ZrTaSe2Te2 (P3m1)

ZrTaSe2Te2 was built from ZrPtSe2Te2 (P3m1; itself made from PtSe2 by substitution) by replacing Pt by Ta.

Our DFT code relaxed the cell in r2SCAN+rVV10, with our DFT code's soft PAW datasets, plane waves to 500 eV, Gaussian smearing of 0.1 eV. That geometry also served for the hybrid HSE06 (our DFT code). A copy was also relaxed with rVV10 (our DFT code).

Computing times, on virtual CPUs of a shared AMD EPYC server
Method | k-points | One run
r2SCAN+rVV10 (our DFT code) | 11×11×3 | 58 s on 1 CPU
r2SCAN+rVV10 (VASP) | 11×11×3 | not given
rVV10 (our DFT code) | 11×11×3 | 36 s on 1 CPU
LAK (VASP) | 11×11×3 | not given
SCAN+rVV10 (VASP) | 11×11×3 | not given
HSE06 (our DFT code) | 9×9×3 | 56 s on 6 CPUs
One run is the wall time to compute the 6-atom cell from scratch, at fixed geometry with those k-points, plus any analysis of its bands, orbitals and charges, which differs between methods.

HSE06 tends to make a metal's bands too wide and its moments too large, so a GGA is often nearer to measurement. The density of states is a broadened average over interpolated bands, and can be 20% or more from the value at the Fermi level itself.

data_ZrTaSe2Te2
_symmetry_space_group_name_H-M 'P3m1'
_symmetry_Int_Tables_number 156
_cell_length_a 3.732
_cell_length_b 3.732
_cell_length_c 13.076
_cell_angle_alpha 90
_cell_angle_beta 90
_cell_angle_gamma 120
loop_
_atom_site_label
_atom_site_fract_x
_atom_site_fract_y
_atom_site_fract_z
Se1 0.3333 0.6667 0.1222
Se2 0.3333 0.6667 0.6287
Zr1 0 0 0.5094
Te1 0.6667 0.3333 0.3625
Te2 0.6667 0.3333 0.8694
Ta1 0 0 0.0078

Property | Method and value
Formation energy (eV/atom) | r2SCAN+rVV10 gives −0.943, rVV10 gives −0.747
Volume per atom (Å³) | r2SCAN+rVV10 gives 26.29, rVV10 gives 26.88
Bulk modulus (GPa) | rVV10 gives 35
Density of states at E_F (states/eV per atom) | r2SCAN+rVV10 gives 0.50, HSE06 gives 0.41, rVV10 gives 0.57
Shear modulus (GPa) | rVV10 gives 21
Highest phonon at Γ (cm⁻¹) | r2SCAN+rVV10 gives 262, rVV10 gives 247

It has no band gap in r2SCAN+rVV10. It has none in HSE06 either. LDA in the program GPAW disagrees on the volume per atom, giving 23.75 Å³. Local-orbital LDA in the program SIESTA disagrees on the volume per atom, giving 24.28 Å³.

At 0 K, r2SCAN+rVV10 finds no imaginary vibration at the zone centre.